Rh3Co4 (R-3m)

The starting structure is that of Co (Fm-3m), with 3/7 of the Co replaced by Rh in one ordered arrangement.

We optimised the atoms and lattice with plane-wave r2SCAN in our DFT code, keeping the symmetry. We then ran N12 (VASP) on the result. For comparison we relaxed it with PBEsol (our DFT code) and the machine-learned potential PET-OMat-S.

Computing times, on virtual CPUs of a shared AMD EPYC server
Method | k-points | One run
r2SCAN (our DFT code) | 16×16×16 | 2.3 min on 12 CPUs
r2SCAN (VASP) | 16×16×16 | not given
PBEsol (our DFT code) | 16×16×16 | 1.7 min on 8 CPUs
N12 (VASP) | 16×16×16 | not given
r2SCAN+rVV10 (our DFT code) | 16×16×16 | 90 s on 4 CPUs
PET-OMat-S | n/a | under 1 s on 1 CPU
PBEsol+DMFT (w2dynamics) | 14×14×14 | not given
One run is the wall time to compute the 7-atom cell from scratch, at fixed geometry with those k-points, plus any analysis of its bands, orbitals and charges, which differs between methods. DMFT's k-points and times are for primitive cells, which can have fewer atoms, and one run covers its bands and all the iterations of its loop.

r2SCAN tends to overstate a metal's moments. N12 is a nonseparable gradient functional of the Minnesota family, fitted to molecules and solids. The density of states is a broadened average over interpolated bands, and can be 20% or more from the value at the Fermi level itself. Bulk Rh3Co4 was computed with parallel spins. At its relaxed geometry under PBEsol, the lower of two antiparallel starts ends within 15 meV per magnetic atom, so the true order is left open. That test may not hold for r2SCAN, which finds much larger moments. The k-mesh alone can make changes of about 3% in the density of states, so its trend here is hardly resolved.

Trigonal, R-3m (No. 166, hexagonal axes), with a = 2.617 Å, c = 43.905 Å
Co 6c (0, 0, 0.1446), 6c (0, 0, 0.2851)
Rh 6c (0, 0, 0.4295), 3a (0, 0, 0)

Property | r2SCAN | PBEsol | PET-OMat-S | N12
Formation energy (eV/atom) | 0.032 | 0.091 | 0.073 | n/a
Bulk modulus (GPa) | n/a | n/a | 141 | n/a
Density of states within 0.4 eV of E_F (states/eV per atom) | 1.00 | 1.39 | n/a | 1.52

At 0 K, PET-OMat-S finds no imaginary vibration at the zone centre. In r2SCAN it is unstable against its elements.